Orthorhombic MgGdPb from first principles

The starting structure is that of CaMgPb (Pnma), with Ca replaced by Gd.

Method
VASP relaxed the atoms and the lattice in PBE+U, with PBE PAW potentials (Mg, Gd, Pb_d), a 520 eV cutoff, Gaussian smearing of 0.1 eV, U = 6 eV on Gd f and 4×6×3 k-points along the computed cell's own vectors. The spins are collinear and spin–orbit coupling is left out, so no moment has an orbital part. An atom's moment is the part within a sphere round it, so the atoms' moments needn't add up to the cell's. In a test, a search of spin orders like the one below ended with antiparallel spins for three in four known antiferromagnets, and with parallel ones for seven in eight ferromagnets.

Computing times, on virtual CPUs of a shared Intel Xeon server
Method | k-points | Work | Runs | Total CPU time
PBE+U (VASP) | 4×6×3 | 1 cell of 12 atoms, relaxed | 6 | 18 h
A total includes any relaxation, mostly from another method's geometry, and further runs for band edges, spin states, other properties or references, whose cells and meshes can differ.

The PBE+U formation energy is against the pure elements, each relaxed by the same method, and has no fitted corrections. In a test on known compounds, such values lay typically 0.05 eV per atom from measured enthalpies, and over 0.18 in one case of ten. It doesn't show whether the crystal is stable against other compounds.

Results
Property | Method and value
Net spin moment of the 12-atom cell | PBE+U gives 30.77 μB
Formation energy | PBE+U gives −0.390 eV/atom
Volume | PBE+U gives 27.19 Å³ per atom

In PBE+U the state given has parallel spins, and no gap or one of under 0.1 eV. Its spins started with sizes of 7 μB on Gd. The crystal was first relaxed from a start with parallel spins, and two other patterns of signs were then tried at that geometry. The first state is the one given. The nearest other had antiparallel spins that cancel, and lay 14 meV per atom of Gd above it. An order that wasn't tried may lie lower. The relaxation kept the symmetry of the atoms and their starting spins. Any distortions of under 0.02 Å were then averaged out.

Structure
The crystal is orthorhombic (Pnma). Its 12-atom cell in extended XYZ format, in Å:
12
Lattice="7.6899 0 0 0 4.6122 0 0 0 9.2002" pbc="T T T"
Mg 5.002 1.153 8.62
Mg 1.157 1.153 5.18
Mg 6.533 3.459 4.02
Mg 2.688 3.459 0.58
Gd 7.487 3.459 7.588
Gd 3.642 3.459 6.213
Gd 4.048 1.153 2.988
Gd 0.203 1.153 1.612
Pb 2.044 1.153 8.061
Pb 5.889 1.153 5.739
Pb 1.801 3.459 3.461
Pb 5.646 3.459 1.139

Spin moments in μB, in the same order of atoms:
PBE+U: 0.00 0.00 0.00 0.00 7.07 7.07 7.07 7.07 −0.05 −0.05 −0.05 −0.05